Crystal record: MoCoAl (P31m)

This crystal was built from MoCoGe (P-62m; itself made from TiPdGe by substitution) by replacing Ge by Al.

Method
PBE: plane-wave DFT (VASP), gave the structure
MACE-MPA-0: machine-learned potential, relaxed for itself

Computing times, on virtual CPUs of a shared server
Method | k-points | One run
PBE (VASP) | 6×6×8 | 2.4 min on 1 CPU
MACE-MPA-0 | n/a | under 1 s on 1 CPU
One run is the wall time to compute the 9-atom cell from scratch, at fixed geometry with those k-points, plus any analysis of its bands, orbitals and charges, which differs between methods.

A machine-learned potential finds that this structure, once disturbed, distorts and gains at least 41 meV per atom. The density of states is a broadened average over interpolated bands, and can be 20% or more from the value at the Fermi level itself. The properties listed below are for a state with no moment on Co.

Structure
The crystal is trigonal (P31m). Its primitive cell in JSON:
{"lattice_angstrom": [[6.2004, 0.0, 0.0], [-3.1002, 5.3697, 0.0], [0.0, 0.0, 3.701]], "species": ["Co", "Co", "Co", "Al", "Al", "Al", "Mo", "Mo", "Mo"], "fractional": [[0.0, 0.2441, 0.5627], [0.7559, 0.7559, 0.5627], [0.2441, 0.0, 0.5627], [0.6667, 0.3333, 0.4494], [0.0, 0.0, 0.0644], [0.3333, 0.6667, 0.4494], [0.4194, 0.4194, 0.9496], [0.5806, 0.0, 0.9496], [0.0, 0.5806, 0.9496]]}

Stability
At 0 K, MACE-MPA-0 finds almost no stiffness against one strain.

Properties
Method | Formation energy (eV/atom) | Volume per atom (Å³) | Density of states at E_F (states/eV per atom)
PBE | −0.033 | 13.69 | 0.86
MACE-MPA-0 | −0.028 | 13.47 | n/a

It has no band gap in PBE, and the states at the Fermi level are mainly Co d and Mo d.